Relaxed structures: Cu2ZnSnS4

In Cu2ZnSnS4, every Zn atom was replaced by Co or Cd. Each began in the structure of Cu2ZnSnS4, and the atoms and the lattice relaxed within its symmetry.

Cu2CoSnS4 (I-42m), spin-polarized, not the ground state, relaxed in PBEsol (VASP):
{"group": "I-42m", "cell": {"a": 5.342, "c": 10.458}, "sites": [["Co", "2a", 0, 0, 0], ["Cu", "4d", 0, 0.5, 0.25], ["S", "8i", 0.2272, 0.2272, 0.868], ["Sn", "2b", 0, 0, 0.5]]}

Cu2CdSnS4 (I-42m), held on the lattice of Cu2ZnSnS4, relaxed in PBEsol (VASP):
{"group": "I-42m", "cell": {"a": 5.374, "c": 10.766}, "sites": [["Cd", "2a", 0, 0, 0], ["Cu", "4d", 0, 0.5, 0.25], ["S", "8i", 0.2443, 0.2443, 0.3582], ["Sn", "2b", 0, 0, 0.5]]}
